Relaxed structures from a DFT study of Zr on C's site in C (Fd-3m)

They can include metastable forms and reference structures, such as a clean host or a free molecule. Learned potentials proposed many of the starting structures, and made any amorphous part.

A periodic cell (C127Zr, charge +2), relaxed in r2SCAN:
128
Lattice="7.1195 -7.1195 0 7.1195 0 7.1195 0 -7.1195 7.1195" pbc="T T T"
C 3.131 -2.239 1.327
C 4.85 -3.956 1.357
C 1.499 -0.537 1.418
C 6.461 -5.433 1.68
C 7.588 -8.463 2.229
C 3.982 -4.881 2.236
C 2.224 -3.115 2.22
C 5.755 -6.633 2.293
C 6.69 -7.551 3.128
C 8.472 -5.778 3.133
C 3.1 -4 3.118
C 1.335 -2.234 3.121
C 4.883 -2.218 3.106
C 3.13 -0.44 3.124
C 4.851 -5.76 3.161
C 6.659 -3.952 3.165
C 7.568 -10.235 4.002
C 5.792 -8.452 4.005
C 9.343 -8.453 4.002
C 4.002 -6.677 4.011
C 7.575 -6.666 4.014
C 2.223 -4.897 4.003
C 5.775 -4.885 4.031
C 3.997 -3.115 4.002
C 6.658 -2.278 4.84
C 4.851 -0.47 4.844
C 6.685 -9.342 4.894
C 4.905 -7.564 4.894
C 8.46 -7.564 4.897
C 3.129 -5.791 4.881
C 6.679 -5.782 4.902
C 10.244 -5.787 4.896
C 1.335 -3.996 4.884
C 4.882 -4.012 4.899
C 8.467 -4.009 4.896
C 3.1 -2.23 4.887
C 7.588 -12.006 5.777
C 5.791 -10.232 5.784
C 9.343 -10.235 5.784
C 4.019 -8.456 5.781
C 7.569 -8.452 5.785
C 11.101 -8.469 5.769
C 2.263 -6.675 5.766
C 5.79 -6.675 5.786
C 9.348 -6.674 5.783
C 4.006 -4.9 5.787
C 7.572 -4.897 5.785
C 5.775 -3.145 5.772
C 6.458 -0.798 6.323
C 1.498 -5.692 6.588
C 4.85 -2.275 6.648
C 6.689 -11.107 6.686
C 4.905 -9.343 6.673
C 8.46 -9.34 6.673
C 3.138 -7.569 6.669
C 6.681 -7.563 6.674
C 10.229 -7.568 6.668
C 4.902 -5.786 6.673
C 8.46 -5.786 6.674
C 12.006 -5.797 6.685
C 3.131 -3.992 6.678
C 6.679 -4.015 6.669
C 10.244 -4.009 6.674
C 8.473 -2.248 6.665
C 12.873 -8.528 7.52
Zr 7.156 -13.795 7.563
C 9.385 -11.993 7.563
C 5.754 -11.942 7.604
C 4.002 -10.227 7.56
C 7.575 -10.222 7.571
C 11.121 -10.243 7.564
C 2.266 -8.476 7.562
C 5.79 -8.451 7.562
C 9.348 -8.453 7.563
C 4.017 -6.675 7.562
C 7.57 -6.675 7.562
C 11.115 -6.675 7.562
C 5.791 -4.899 7.562
C 9.348 -4.896 7.561
C 7.575 -3.127 7.554
C 12.006 -7.552 8.438
C 6.689 -2.242 8.438
C 8.473 -11.102 8.46
C 6.679 -9.334 8.455
C 10.244 -9.34 8.45
C 4.902 -7.563 8.451
C 8.46 -7.563 8.451
C 3.138 -5.78 8.456
C 6.681 -5.786 8.451
C 10.229 -5.781 8.456
C 4.905 -4.007 8.451
C 8.46 -4.01 8.451
C 11.138 -12.012 9.344
C 9.361 -10.225 9.346
C 12.911 -10.237 9.34
C 4.006 -8.45 9.337
C 7.571 -8.452 9.34
C 11.135 -8.455 9.342
C 5.791 -6.675 9.338
C 9.348 -6.676 9.341
C 7.569 -4.898 9.34
C 9.383 -13.794 9.359
C 7.597 -11.938 9.417
C 5.775 -10.205 9.352
C 10.251 -11.122 10.234
C 8.467 -9.34 10.228
C 12.03 -9.342 10.23
C 6.679 -7.567 10.222
C 10.244 -7.562 10.228
C 4.905 -5.786 10.23
C 8.46 -5.786 10.228
C 6.685 -4.007 10.23
C 11.121 -13.792 11.113
C 9.361 -12.011 11.13
C 12.911 -12.017 11.12
C 7.585 -10.235 11.122
C 11.138 -10.234 11.122
C 5.775 -8.465 11.093
C 9.361 -8.458 11.114
C 7.575 -6.683 11.111
C 12.03 -11.126 12.014
C 10.251 -9.346 12.01
C 8.472 -7.572 11.991
C 6.689 -5.799 11.996
C 12.874 -13.837 12.83
C 7.596 -8.531 12.826
C 11.135 -12.014 12.901
C 9.361 -10.244 12.898

A periodic cell (C127Zr, charge +2, atomic moments summing to 1.5 μB), relaxed in r2SCAN:
128
Lattice="7.1195 -7.1195 0 7.1195 0 7.1195 0 -7.1195 7.1195" pbc="T T T"
C 4.858 -3.965 1.346
C 3.139 -2.248 1.335
C 1.531 -0.601 1.484
C 6.462 -5.49 1.624
C 7.581 -8.477 2.244
C 3.986 -4.885 2.232
C 2.226 -3.122 2.222
C 5.749 -6.643 2.281
C 6.686 -7.553 3.128
C 8.459 -5.78 3.13
C 3.11 -4.002 3.116
C 1.345 -2.246 3.133
C 4.891 -2.221 3.108
C 3.138 -0.448 3.135
C 4.858 -5.77 3.152
C 6.672 -3.96 3.158
C 7.561 -10.235 4.003
C 5.787 -8.453 4.005
C 9.345 -8.454 4.009
C 4.002 -6.676 4.008
C 7.57 -6.669 4.014
C 2.225 -4.896 3.996
C 5.779 -4.886 4.024
C 4.002 -3.115 4.003
C 6.672 -2.27 4.847
C 6.68 -9.342 4.894
C 4.901 -7.563 4.895
C 8.458 -7.564 4.898
C 3.137 -5.783 4.871
C 6.677 -5.782 4.901
C 10.24 -5.786 4.895
C 1.344 -3.985 4.872
C 4.891 -4.01 4.897
C 8.462 -4.007 4.894
C 3.11 -2.228 4.89
C 4.859 -0.46 4.853
C 7.579 -11.993 5.762
C 5.786 -10.231 5.783
C 9.345 -10.228 5.783
C 4.013 -8.457 5.78
C 7.566 -8.452 5.785
C 11.106 -8.464 5.773
C 2.26 -6.676 5.756
C 5.788 -6.675 5.785
C 9.346 -6.674 5.784
C 4.01 -4.896 5.783
C 7.569 -4.896 5.784
C 5.779 -3.136 5.774
C 6.462 -0.739 6.379
C 1.527 -5.632 6.523
C 6.684 -11.108 6.683
C 4.9 -9.342 6.674
C 8.458 -9.339 6.673
C 3.134 -7.566 6.672
C 6.679 -7.563 6.674
C 10.231 -7.567 6.67
C 4.902 -5.786 6.673
C 8.458 -5.786 6.673
C 12.009 -5.796 6.684
C 3.137 -3.983 6.671
C 6.677 -4.014 6.67
C 10.24 -4.008 6.674
C 4.858 -2.265 6.658
C 8.46 -2.244 6.667
C 12.868 -8.514 7.531
Zr 7.337 -13.798 7.566
C 5.748 -11.954 7.592
C 9.38 -11.986 7.563
C 4.002 -10.23 7.561
C 7.569 -10.222 7.568
C 11.121 -10.24 7.563
C 2.263 -8.484 7.562
C 5.788 -8.452 7.562
C 9.345 -8.452 7.563
C 4.014 -6.675 7.562
C 7.567 -6.675 7.562
C 11.115 -6.675 7.562
C 5.788 -4.897 7.563
C 9.345 -4.897 7.561
C 7.57 -3.127 7.557
C 12.009 -7.553 8.44
C 6.685 -2.241 8.441
C 8.46 -11.105 8.457
C 6.677 -9.336 8.455
C 10.24 -9.341 8.45
C 4.902 -7.564 8.451
C 8.457 -7.564 8.451
C 3.134 -5.784 8.453
C 6.679 -5.787 8.451
C 10.231 -5.782 8.455
C 4.9 -4.007 8.451
C 8.458 -4.011 8.451
C 11.132 -12.012 9.344
C 9.353 -10.226 9.345
C 12.906 -10.238 9.34
C 4.01 -8.454 9.341
C 7.569 -8.453 9.34
C 11.131 -8.454 9.341
C 5.788 -6.675 9.34
C 9.345 -6.676 9.339
C 7.566 -4.898 9.339
C 9.381 -13.794 9.369
C 7.57 -11.944 9.411
C 5.779 -10.214 9.35
C 10.243 -11.123 10.233
C 8.461 -9.342 10.23
C 12.024 -9.343 10.229
C 6.677 -7.567 10.223
C 10.24 -7.562 10.229
C 4.9 -5.786 10.23
C 8.458 -5.786 10.226
C 6.68 -4.007 10.23
C 11.121 -13.792 11.117
C 9.353 -12.012 11.129
C 12.906 -12.016 11.119
C 7.572 -10.235 11.122
C 11.131 -10.234 11.122
C 5.779 -8.463 11.101
C 9.353 -8.457 11.114
C 7.569 -6.68 11.11
C 12.024 -11.126 12.013
C 10.242 -9.346 12.011
C 8.459 -7.57 11.994
C 6.685 -5.796 11.996
C 12.868 -13.825 12.843
C 7.57 -8.525 12.832
C 11.131 -12.015 12.902
C 9.353 -10.242 12.9

A periodic cell (C127Zr, charge -2, atomic moments summing to 1.2 μB), relaxed in r2SCAN:
128
Lattice="7.1195 -7.1195 0 7.1195 0 7.1195 0 -7.1195 7.1195" pbc="T T T"
C 4.867 -3.974 1.323
C 3.146 -2.254 1.323
C 1.552 -0.658 1.55
C 6.461 -5.57 1.552
C 3.995 -4.891 2.227
C 2.227 -3.124 2.227
C 7.6 -8.498 2.267
C 5.743 -6.644 2.264
C 6.684 -7.559 3.114
C 4.867 -5.795 3.145
C 8.451 -5.792 3.113
C 3.115 -4.007 3.109
C 6.687 -3.975 3.143
C 1.326 -2.254 3.143
C 4.899 -2.223 3.11
C 3.147 -0.435 3.143
C 7.569 -10.235 4.002
C 5.784 -8.452 4.004
C 9.348 -8.459 4.013
C 4.004 -6.669 4.002
C 7.564 -6.674 4.003
C 2.228 -4.891 3.992
C 5.78 -4.891 4.013
C 4.005 -3.115 4.002
C 6.674 -9.346 4.891
C 4.893 -7.566 4.892
C 8.456 -7.566 4.894
C 3.147 -5.795 4.862
C 6.675 -5.785 4.894
C 10.237 -5.784 4.891
C 1.326 -3.976 4.862
C 4.899 -4.007 4.895
C 8.456 -4.003 4.891
C 6.687 -2.255 4.862
C 3.115 -2.223 4.896
C 4.867 -0.435 4.86
C 7.6 -11.97 5.737
C 2.265 -6.642 5.74
C 5.784 -10.234 5.785
C 9.347 -10.226 5.779
C 4.003 -8.454 5.784
C 7.563 -8.455 5.783
C 11.114 -8.458 5.778
C 5.783 -6.676 5.783
C 9.344 -6.674 5.783
C 4.013 -4.892 5.778
C 7.565 -4.895 5.782
C 5.781 -3.124 5.779
C 1.553 -5.57 6.455
C 6.46 -0.661 6.453
C 6.684 -11.126 6.679
C 4.894 -9.346 6.672
C 8.456 -9.344 6.672
C 3.115 -7.558 6.678
C 6.675 -7.565 6.672
C 10.234 -7.565 6.672
C 4.896 -5.785 6.672
C 8.456 -5.784 6.672
C 12.018 -5.793 6.68
C 3.146 -3.976 6.682
C 6.676 -4.006 6.672
C 10.236 -4.004 6.672
C 4.867 -2.255 6.682
C 8.45 -2.223 6.679
C 9.382 -11.975 7.529
C 12.865 -8.492 7.53
Zr 7.565 -13.794 7.562
C 5.745 -11.977 7.594
C 4.003 -10.235 7.568
C 7.564 -10.236 7.562
C 11.123 -10.234 7.556
C 2.263 -8.494 7.596
C 5.784 -8.455 7.562
C 9.343 -8.454 7.562
C 4.001 -6.675 7.562
C 7.564 -6.675 7.562
C 11.126 -6.675 7.562
C 5.784 -4.895 7.562
C 9.343 -4.895 7.562
C 7.564 -3.113 7.562
C 8.45 -11.126 8.445
C 12.018 -7.557 8.445
C 3.115 -5.791 8.446
C 6.684 -2.223 8.446
C 6.676 -9.344 8.452
C 10.236 -9.346 8.452
C 4.897 -7.565 8.453
C 8.456 -7.565 8.453
C 6.675 -5.785 8.452
C 10.234 -5.785 8.452
C 4.894 -4.004 8.453
C 8.456 -4.006 8.453
C 11.123 -12.015 9.34
C 5.78 -10.226 9.345
C 9.34 -10.235 9.34
C 12.903 -10.235 9.339
C 4.014 -8.458 9.346
C 7.565 -8.455 9.342
C 11.123 -8.453 9.34
C 5.783 -6.674 9.341
C 9.344 -6.675 9.341
C 7.563 -4.895 9.341
C 9.385 -13.827 9.385
C 7.535 -11.976 9.382
C 10.233 -11.126 10.231
C 8.456 -9.347 10.233
C 12.016 -9.343 10.231
C 6.676 -7.565 10.23
C 10.236 -7.565 10.233
C 4.893 -5.784 10.233
C 8.456 -5.784 10.23
C 6.674 -4.004 10.233
C 11.123 -13.8 11.122
C 9.34 -12.016 11.122
C 12.903 -12.017 11.12
C 7.558 -10.235 11.122
C 11.122 -10.234 11.122
C 5.78 -8.458 11.111
C 9.34 -8.453 11.121
C 7.564 -6.675 11.122
C 12.016 -11.126 12.013
C 10.233 -9.343 12.013
C 8.451 -7.558 12.012
C 6.684 -5.791 12.011
C 12.862 -13.825 12.861
C 11.123 -12.016 12.904
C 9.34 -10.234 12.904
C 7.535 -8.493 12.862

A periodic cell (C127Zr, charge -1, atomic moments summing to 0.7 μB), relaxed in r2SCAN:
128
Lattice="7.1195 -7.1195 0 7.1195 0 7.1195 0 -7.1195 7.1195" pbc="T T T"
C 4.857 -3.969 1.327
C 3.148 -2.251 1.323
C 1.555 -0.624 1.508
C 6.449 -5.55 1.566
C 7.599 -8.483 2.245
C 3.989 -4.89 2.228
C 2.229 -3.123 2.222
C 5.734 -6.64 2.269
C 6.685 -7.555 3.107
C 4.859 -5.793 3.146
C 8.457 -5.793 3.11
C 3.112 -4.007 3.112
C 6.687 -3.976 3.141
C 1.333 -2.248 3.131
C 4.899 -2.224 3.109
C 3.148 -0.437 3.136
C 7.568 -10.236 4.001
C 5.79 -8.454 4
C 9.349 -8.457 4.007
C 4.004 -6.673 4.005
C 7.566 -6.674 3.999
C 2.229 -4.897 3.996
C 5.782 -4.893 4.011
C 4.005 -3.117 4.001
C 6.679 -9.347 4.891
C 4.902 -7.566 4.89
C 8.458 -7.566 4.891
C 3.15 -5.796 4.868
C 6.678 -5.785 4.893
C 10.239 -5.787 4.89
C 1.333 -3.985 4.871
C 4.9 -4.01 4.892
C 8.459 -4.007 4.89
C 6.686 -2.259 4.861
C 3.113 -2.227 4.892
C 4.86 -0.441 4.858
C 2.279 -6.652 5.749
C 7.6 -11.989 5.757
C 5.789 -10.237 5.785
C 9.349 -10.23 5.781
C 4.015 -8.456 5.782
C 7.567 -8.456 5.781
C 11.109 -8.462 5.776
C 5.79 -6.677 5.782
C 9.344 -6.676 5.78
C 4.02 -4.894 5.779
C 7.568 -4.897 5.78
C 5.781 -3.13 5.777
C 6.447 -0.688 6.437
C 1.563 -5.605 6.492
C 6.683 -11.127 6.684
C 4.901 -9.347 6.672
C 8.458 -9.345 6.672
C 3.137 -7.567 6.671
C 6.68 -7.567 6.671
C 10.231 -7.567 6.67
C 4.905 -5.787 6.672
C 8.457 -5.786 6.67
C 12.01 -5.792 6.679
C 3.15 -3.981 6.68
C 6.68 -4.009 6.67
C 10.237 -4.005 6.672
C 4.859 -2.264 6.676
C 8.459 -2.227 6.677
C 9.4 -11.98 7.537
C 12.852 -8.508 7.524
Zr 7.474 -13.792 7.561
C 5.732 -11.964 7.601
C 4.002 -10.231 7.567
C 7.568 -10.237 7.563
C 11.124 -10.24 7.557
C 2.278 -8.49 7.586
C 5.791 -8.457 7.562
C 9.344 -8.456 7.562
C 4.018 -6.677 7.563
C 7.568 -6.677 7.561
C 11.118 -6.676 7.561
C 5.791 -4.897 7.562
C 9.344 -4.897 7.561
C 7.568 -3.117 7.559
C 8.458 -11.127 8.446
C 12.008 -7.561 8.444
C 6.684 -2.227 8.439
C 6.679 -9.346 8.453
C 10.238 -9.348 8.45
C 4.906 -7.567 8.453
C 8.457 -7.568 8.453
C 3.134 -5.786 8.452
C 6.681 -5.787 8.452
C 10.231 -5.785 8.453
C 4.902 -4.006 8.452
C 8.457 -4.008 8.451
C 11.134 -12.017 9.341
C 5.78 -10.225 9.346
C 9.346 -10.237 9.34
C 12.909 -10.235 9.338
C 4.017 -8.458 9.343
C 7.567 -8.458 9.342
C 11.125 -8.456 9.339
C 5.791 -6.676 9.343
C 9.344 -6.678 9.342
C 7.567 -4.897 9.342
C 9.396 -13.821 9.374
C 7.544 -11.976 9.381
C 10.241 -11.127 10.23
C 8.46 -9.347 10.233
C 12.022 -9.345 10.229
C 6.68 -7.568 10.231
C 10.238 -7.566 10.233
C 4.902 -5.786 10.234
C 8.458 -5.788 10.231
C 6.678 -4.007 10.232
C 11.124 -13.801 11.119
C 9.346 -12.017 11.12
C 12.909 -12.02 11.125
C 7.562 -10.237 11.121
C 11.128 -10.236 11.122
C 5.781 -8.461 11.11
C 9.346 -8.456 11.123
C 7.569 -6.679 11.124
C 12.021 -11.128 12.014
C 10.239 -9.346 12.013
C 8.457 -7.561 12.015
C 6.686 -5.8 12.016
C 12.854 -13.834 12.855
C 11.125 -12.017 12.904
C 9.345 -10.237 12.902
C 7.543 -8.499 12.861

A periodic cell (C127Zr, charge +1, atomic moments summing to 0.8 μB), relaxed in r2SCAN:
128
Lattice="7.1195 -7.1195 0 7.1195 0 7.1195 0 -7.1195 7.1195" pbc="T T T"
C 3.121 -2.23 1.325
C 4.854 -3.963 1.35
C 1.428 -0.518 1.4
C 6.463 -5.514 1.666
C 7.577 -8.465 2.229
C 3.988 -4.889 2.235
C 2.223 -3.115 2.22
C 5.755 -6.658 2.29
C 6.684 -7.565 3.128
C 8.466 -5.782 3.129
C 3.109 -4.002 3.112
C 1.332 -2.233 3.117
C 4.888 -2.222 3.106
C 3.12 -0.44 3.113
C 4.862 -5.782 3.155
C 6.677 -3.963 3.16
C 7.572 -10.234 3.999
C 5.793 -8.46 4.009
C 9.342 -8.454 3.998
C 4.011 -6.68 4.006
C 7.572 -6.675 4.012
C 2.234 -4.897 3.994
C 5.783 -4.891 4.025
C 4.003 -3.117 4.001
C 6.676 -2.275 4.847
C 4.852 -0.466 4.846
C 6.686 -9.349 4.897
C 4.906 -7.57 4.896
C 8.46 -7.567 4.895
C 3.153 -5.793 4.864
C 6.681 -5.788 4.901
C 10.241 -5.792 4.895
C 1.348 -3.987 4.872
C 4.895 -4.012 4.896
C 8.465 -4.012 4.897
C 3.108 -2.228 4.886
C 2.294 -6.668 5.746
C 7.618 -11.987 5.755
C 5.793 -10.239 5.788
C 9.354 -10.229 5.782
C 4.019 -8.461 5.784
C 7.571 -8.457 5.786
C 11.106 -8.471 5.773
C 5.793 -6.679 5.787
C 9.347 -6.679 5.785
C 4.021 -4.896 5.782
C 7.572 -4.901 5.786
C 5.782 -3.141 5.775
C 6.453 -0.789 6.397
C 1.605 -5.634 6.529
C 6.694 -11.111 6.693
C 4.904 -9.348 6.677
C 8.464 -9.343 6.674
C 3.138 -7.571 6.67
C 6.683 -7.568 6.675
C 10.233 -7.573 6.671
C 4.907 -5.789 6.674
C 8.461 -5.79 6.675
C 12 -5.803 6.687
C 3.154 -3.978 6.679
C 6.681 -4.017 6.672
C 10.241 -4.011 6.677
C 4.86 -2.272 6.666
C 8.465 -2.245 6.668
Zr 7.233 -13.614 7.367
C 12.87 -8.528 7.543
C 9.417 -11.974 7.556
C 5.735 -11.949 7.619
C 3.996 -10.225 7.565
C 7.577 -10.227 7.573
C 11.13 -10.24 7.564
C 2.24 -8.464 7.563
C 5.792 -8.456 7.564
C 9.349 -8.458 7.565
C 4.018 -6.678 7.563
C 7.571 -6.679 7.564
C 11.118 -6.683 7.568
C 5.793 -4.902 7.564
C 9.348 -4.9 7.564
C 7.571 -3.128 7.56
C 12.019 -7.563 8.447
C 8.47 -11.113 8.458
C 6.68 -9.34 8.457
C 10.246 -9.345 8.453
C 4.902 -7.567 8.452
C 8.462 -7.568 8.453
C 3.139 -5.783 8.456
C 6.683 -5.79 8.453
C 10.233 -5.787 8.458
C 4.907 -4.011 8.455
C 8.46 -4.011 8.452
C 6.683 -2.244 8.45
C 9.359 -13.797 9.347
C 11.139 -12.018 9.347
C 9.359 -10.232 9.348
C 12.912 -10.244 9.345
C 4.002 -8.452 9.336
C 7.572 -8.457 9.342
C 11.135 -8.46 9.345
C 5.791 -6.679 9.341
C 9.349 -6.681 9.343
C 7.571 -4.901 9.342
C 7.575 -11.953 9.418
C 5.779 -10.215 9.353
C 10.248 -11.129 10.237
C 12.028 -9.35 10.235
C 8.466 -9.346 10.232
C 6.68 -7.573 10.225
C 10.245 -7.568 10.232
C 4.904 -5.792 10.233
C 8.464 -5.789 10.228
C 6.686 -4.012 10.235
C 11.114 -13.8 11.108
C 9.356 -12.017 11.13
C 12.912 -12.022 11.125
C 7.577 -10.239 11.124
C 11.136 -10.24 11.126
C 5.779 -8.469 11.099
C 9.358 -8.462 11.12
C 7.576 -6.688 11.112
C 12.028 -11.133 12.019
C 10.248 -9.351 12.015
C 8.467 -7.571 12.001
C 6.693 -5.809 11.997
C 12.851 -13.856 12.832
C 7.573 -8.534 12.839
C 11.131 -12.019 12.904
C 9.355 -10.246 12.902

A periodic cell (C127Zr, charge +2), relaxed in r2SCAN:
128
Lattice="7.1195 -7.1195 0 7.1195 0 7.1195 0 -7.1195 7.1195" pbc="T T T"
C 4.851 -3.941 1.382
C 3.125 -2.218 1.353
C 1.447 -0.507 1.429
C 6.474 -5.442 1.713
C 2.227 -3.102 2.247
C 7.587 -8.453 2.259
C 5.78 -6.635 2.31
C 3.989 -4.87 2.262
C 3.106 -3.988 3.143
C 1.337 -2.222 3.147
C 4.886 -2.205 3.13
C 3.124 -0.427 3.142
C 6.696 -7.548 3.157
C 8.476 -5.765 3.159
C 4.865 -5.749 3.181
C 6.666 -3.941 3.19
C 7.574 -10.224 4.03
C 5.798 -8.443 4.034
C 9.346 -8.441 4.026
C 4.015 -6.666 4.032
C 7.58 -6.657 4.04
C 2.232 -4.885 4.027
C 4.004 -3.103 4.028
C 5.785 -4.873 4.056
C 6.69 -9.333 4.923
C 4.912 -7.553 4.922
C 8.465 -7.552 4.923
C 3.145 -5.777 4.898
C 6.686 -5.772 4.929
C 10.247 -5.776 4.922
C 1.344 -3.983 4.908
C 4.891 -4 4.924
C 8.471 -3.997 4.923
C 6.664 -2.266 4.867
C 3.105 -2.217 4.913
C 4.849 -0.459 4.865
C 7.605 -11.99 5.801
C 5.796 -10.221 5.813
C 9.353 -10.22 5.811
C 11.107 -8.457 5.795
C 4.023 -8.445 5.809
C 7.575 -8.441 5.812
C 2.284 -6.66 5.785
C 5.797 -6.663 5.813
C 9.353 -6.663 5.811
C 4.018 -4.885 5.812
C 7.577 -4.886 5.812
C 5.783 -3.132 5.799
C 6.46 -0.797 6.367
C 1.56 -5.656 6.598
C 6.694 -11.093 6.72
C 4.908 -9.33 6.702
C 8.467 -9.328 6.701
C 3.142 -7.557 6.697
C 6.687 -7.552 6.701
C 10.235 -7.558 6.696
C 4.91 -5.774 6.701
C 8.466 -5.775 6.701
C 12.003 -5.788 6.712
C 3.148 -3.97 6.704
C 6.686 -4.003 6.698
C 10.247 -3.996 6.702
C 4.861 -2.26 6.675
C 8.475 -2.235 6.692
Zr 7.164 -13.673 7.47
C 9.41 -11.969 7.59
C 5.747 -11.923 7.643
C 4 -10.209 7.588
C 7.582 -10.209 7.6
C 11.135 -10.225 7.592
C 2.252 -8.453 7.589
C 12.892 -8.51 7.56
C 5.795 -8.439 7.589
C 9.355 -8.442 7.591
C 4.022 -6.663 7.589
C 7.575 -6.663 7.589
C 11.123 -6.666 7.591
C 5.797 -4.887 7.59
C 9.353 -4.885 7.589
C 7.579 -3.115 7.584
C 8.48 -11.089 8.487
C 6.684 -9.322 8.483
C 10.253 -9.327 8.478
C 4.906 -7.551 8.478
C 8.466 -7.552 8.478
C 12.022 -7.543 8.467
C 3.144 -5.769 8.484
C 6.687 -5.775 8.478
C 10.236 -5.771 8.484
C 4.912 -3.995 8.479
C 8.465 -3.998 8.478
C 6.695 -2.232 8.473
C 9.37 -13.781 9.377
C 11.144 -12.002 9.372
C 7.603 -11.929 9.445
C 5.78 -10.193 9.379
C 9.369 -10.212 9.374
C 12.917 -10.228 9.369
C 4.005 -8.436 9.362
C 7.577 -8.44 9.367
C 11.145 -8.443 9.37
C 5.795 -6.663 9.365
C 9.354 -6.665 9.368
C 7.575 -4.887 9.367
C 6.683 -7.557 10.248
C 10.256 -11.112 10.262
C 8.473 -9.328 10.256
C 12.036 -9.333 10.259
C 10.252 -7.551 10.254
C 4.908 -5.776 10.257
C 8.466 -5.775 10.254
C 6.69 -3.998 10.26
C 11.119 -13.782 11.134
C 12.916 -12.007 11.149
C 7.591 -10.222 11.149
C 5.779 -8.455 11.118
C 9.368 -8.446 11.142
C 7.581 -6.674 11.136
C 9.365 -12 11.157
C 11.143 -10.223 11.15
C 12.034 -11.117 12.043
C 10.255 -9.336 12.039
C 8.476 -7.56 12.019
C 6.694 -5.796 12.022
C 12.862 -13.839 12.847
C 11.138 -12.002 12.929
C 9.365 -10.232 12.926
C 7.598 -8.521 12.858

A periodic cell (C127Zr), relaxed in r2SCAN:
128
Lattice="7.1195 -7.1195 0 7.1195 0 7.1195 0 -7.1195 7.1195" pbc="T T T"
C 3.105 -2.229 1.344
C 4.847 -3.972 1.368
C 1.401 -0.514 1.417
C 6.455 -5.581 1.667
C 7.555 -8.459 2.245
C 2.207 -3.113 2.239
C 5.718 -6.662 2.322
C 3.975 -4.894 2.257
C 6.66 -7.567 3.148
C 8.445 -5.785 3.147
C 3.098 -4.001 3.13
C 1.313 -2.227 3.132
C 4.877 -2.223 3.129
C 3.105 -0.438 3.134
C 4.845 -5.797 3.179
C 6.67 -3.972 3.177
C 7.558 -10.228 4.014
C 5.776 -8.463 4.032
C 9.327 -8.453 4.018
C 3.994 -6.68 4.028
C 7.552 -6.678 4.031
C 2.225 -4.894 4.009
C 5.767 -4.895 4.043
C 3.99 -3.116 4.022
C 6.669 -9.351 4.918
C 4.889 -7.572 4.918
C 8.443 -7.568 4.916
C 3.147 -5.796 4.878
C 6.665 -5.789 4.922
C 10.226 -5.793 4.918
C 1.339 -3.975 4.88
C 4.886 -4.011 4.916
C 8.447 -4.013 4.919
C 6.67 -2.271 4.877
C 3.098 -2.224 4.907
C 4.847 -0.462 4.877
C 7.622 -11.968 5.753
C 5.779 -10.243 5.811
C 9.344 -10.222 5.8
C 4.002 -8.463 5.807
C 7.555 -8.458 5.807
C 11.094 -8.47 5.799
C 2.291 -6.661 5.754
C 5.777 -6.681 5.808
C 9.331 -6.681 5.807
C 4.012 -4.894 5.8
C 7.555 -4.903 5.808
C 5.767 -3.137 5.8
C 1.634 -5.595 6.501
C 6.455 -0.761 6.488
C 6.683 -11.116 6.712
C 4.889 -9.351 6.699
C 8.449 -9.344 6.695
C 3.121 -7.569 6.689
C 6.667 -7.57 6.697
C 10.218 -7.574 6.695
C 4.893 -5.79 6.695
C 8.445 -5.791 6.697
C 11.988 -5.807 6.713
C 3.147 -3.972 6.701
C 6.665 -4.016 6.695
C 10.226 -4.012 6.699
C 4.845 -2.272 6.702
C 8.445 -2.242 6.69
Zr 7.282 -13.541 7.331
C 5.718 -11.965 7.65
C 9.41 -11.968 7.567
C 3.982 -10.228 7.59
C 7.562 -10.231 7.593
C 11.114 -10.241 7.585
C 2.219 -8.461 7.586
C 5.776 -8.458 7.587
C 9.333 -8.46 7.588
C 12.838 -8.535 7.569
C 4.002 -6.678 7.584
C 7.555 -6.681 7.587
C 11.103 -6.687 7.593
C 5.777 -4.902 7.587
C 9.331 -4.902 7.586
C 7.552 -3.126 7.584
C 8.447 -11.125 8.476
C 10.226 -9.351 8.477
C 6.665 -9.344 8.48
C 4.887 -7.568 8.474
C 8.445 -7.571 8.476
C 11.999 -7.57 8.476
C 3.121 -5.783 8.474
C 6.667 -5.791 8.476
C 10.218 -5.789 8.48
C 4.889 -4.013 8.478
C 8.443 -4.01 8.473
C 6.66 -2.242 8.473
C 9.338 -13.8 9.365
C 7.538 -11.968 9.436
C 11.122 -12.021 9.369
C 5.767 -10.222 9.376
C 9.337 -10.239 9.369
C 12.895 -10.246 9.368
C 3.987 -8.453 9.359
C 7.556 -8.46 9.366
C 11.113 -8.463 9.369
C 5.776 -6.681 9.364
C 9.333 -6.682 9.365
C 7.555 -4.902 9.364
C 6.665 -7.574 10.25
C 8.449 -5.789 10.25
C 10.229 -11.133 10.259
C 8.447 -9.351 10.257
C 12.009 -9.353 10.259
C 10.226 -7.572 10.257
C 4.889 -5.793 10.257
C 6.669 -4.012 10.256
C 11.101 -13.803 11.133
C 12.899 -12.024 11.149
C 7.553 -10.242 11.147
C 11.117 -10.244 11.149
C 5.767 -8.469 11.127
C 9.337 -8.463 11.145
C 7.562 -6.688 11.137
C 9.336 -12.021 11.152
C 12.012 -11.137 12.043
C 10.229 -9.354 12.038
C 8.447 -7.57 12.031
C 6.683 -5.807 12.021
C 12.837 -13.863 12.87
C 11.116 -12.024 12.93
C 9.336 -10.246 12.927
C 7.539 -8.531 12.874
